Relaxed structures: HfTiO4

In HfTiO4, every Ti atom was replaced by Ge, Zr or W. Each began in the structure of HfTiO4, and the atoms and the lattice relaxed within its symmetry.

HfTiO4 (Pmmn), unstable to distortion according to a learned potential, relaxed in r2SCAN (VASP):
{"group": "Pmmn", "origin": 2, "cell": {"a": 3.456, "b": 3.496, "c": 10.322}, "sites": [["Hf", "2a", 0.25, 0.25, 0.871], ["O", "2b", 0.25, 0.75, 0.0308], ["O", "2b", 0.25, 0.75, 0.2925], ["O", "2b", 0.25, 0.75, 0.5375], ["O", "2b", 0.25, 0.75, 0.7762], ["Ti", "2a", 0.25, 0.25, 0.3775]]}

HfGeO4 (Pmmn), unstable to distortion according to a learned potential, relaxed in r2SCAN (VASP):
{"group": "Pmmn", "origin": 2, "cell": {"a": 3.265, "b": 3.563, "c": 10.89}, "sites": [["Ge", "2a", 0.25, 0.25, 0.3633], ["Hf", "2a", 0.25, 0.25, 0.8694], ["O", "2b", 0.25, 0.75, 0.0326], ["O", "2b", 0.25, 0.75, 0.2945], ["O", "2b", 0.25, 0.75, 0.5555], ["O", "2b", 0.25, 0.75, 0.7865]]}

HfZrO4 (Pmmn), relaxed in r2SCAN (VASP):
{"group": "Pmmn", "origin": 2, "cell": {"a": 3.581, "b": 3.582, "c": 10.4}, "sites": [["Hf", "2a", 0.25, 0.25, 0.124], ["O", "2b", 0.25, 0.75, 0.0266], ["O", "2b", 0.25, 0.75, 0.2741], ["O", "2b", 0.25, 0.75, 0.5262], ["O", "2b", 0.25, 0.75, 0.7786], ["Zr", "2a", 0.25, 0.25, 0.626]]}

HfWO4 (P4/nmm), relaxed in PBEsol (VASP):
{"group": "P4/nmm", "origin": 2, "cell": {"a": 3.534, "c": 9.76}, "sites": [["Hf", "2c", 0.25, 0.25, 0.1282], ["O", "2a", 0.25, 0.75, 0], ["O", "2b", 0.25, 0.75, 0.5], ["O", "4f", 0.25, 0.75, 0.258], ["W", "2c", 0.25, 0.25, 0.6217]]}

HfGeO4 (Pmmn), held on the lattice of HfTiO4, relaxed in r2SCAN (VASP):
{"group": "Pmmn", "origin": 2, "cell": {"a": 3.455, "b": 3.497, "c": 10.324}, "sites": [["Ge", "2a", 0.25, 0.25, 0.3759], ["Hf", "2a", 0.25, 0.25, 0.8728], ["O", "2b", 0.25, 0.75, 0.0319], ["O", "2b", 0.25, 0.75, 0.2961], ["O", "2b", 0.25, 0.75, 0.5438], ["O", "2b", 0.25, 0.75, 0.7816]]}

HfGeO4 (Pmmn), held on the lattice of HfTiO4, relaxed in PBEsol (VASP):
{"group": "Pmmn", "origin": 2, "cell": {"a": 3.447, "b": 3.486, "c": 10.225}, "sites": [["Ge", "2a", 0.25, 0.25, 0.3763], ["Hf", "2a", 0.25, 0.25, 0.8729], ["O", "2b", 0.25, 0.75, 0.0295], ["O", "2b", 0.25, 0.75, 0.293], ["O", "2b", 0.25, 0.75, 0.5403], ["O", "2b", 0.25, 0.75, 0.7791]]}
